Relaxed structures: TaC

In TaC, every Ta atom was replaced by Nb or Hf. Each began in the structure of TaC, and the atoms and the lattice relaxed within its symmetry.

HfC (Fm-3m), held on the lattice of TaC, relaxed in LDA (VASP):
{"group": "Fm-3m", "cell": {"a": 4.425}, "sites": [["C", "4b", 0, 0, 0.5], ["Hf", "4a", 0, 0, 0]]}

HfC (Fm-3m), held on the lattice of TaC, relaxed in r2SCAN (our DFT code):
{"group": "Fm-3m", "cell": {"a": 4.462}, "sites": [["C", "4b", 0, 0, 0.5], ["Hf", "4a", 0, 0, 0]]}
